Relaxed structures: MgGeN2

Biaxial strain was applied to MgGeN2 in the (0001) plane. Positive strain is tensile. Indices refer to the conventional cell of the ordered crystal (P3m1). The atoms and the rest of the lattice relaxed, so that the only stress is the imposed one.

MgGeN2 (P3m1), -2.25% biaxial strain in the (0001) plane, relaxed in PBEsol (GPAW) (doubtful):
{"group": "P3m1", "cell": {"a": 3.141, "c": 5.443}, "sites": [["Ge", "1c", "2/3", "1/3", 0.0284], ["Mg", "1a", 0, 0, 0.4921], ["N", "1a", 0, 0, 0.8865], ["N", "1c", "2/3", "1/3", 0.353]]}

MgGeN2 (P3m1), -2.25% biaxial strain in the (0001) plane, other dimensions held, relaxed in PBEsol (GPAW) (doubtful):
{"group": "P3m1", "cell": {"a": 3.141, "c": 5.383}, "sites": [["Ge", "1c", "2/3", "1/3", 0.0272], ["Mg", "1a", 0, 0, 0.4921], ["N", "1a", 0, 0, 0.886], ["N", "1c", "2/3", "1/3", 0.3547]]}
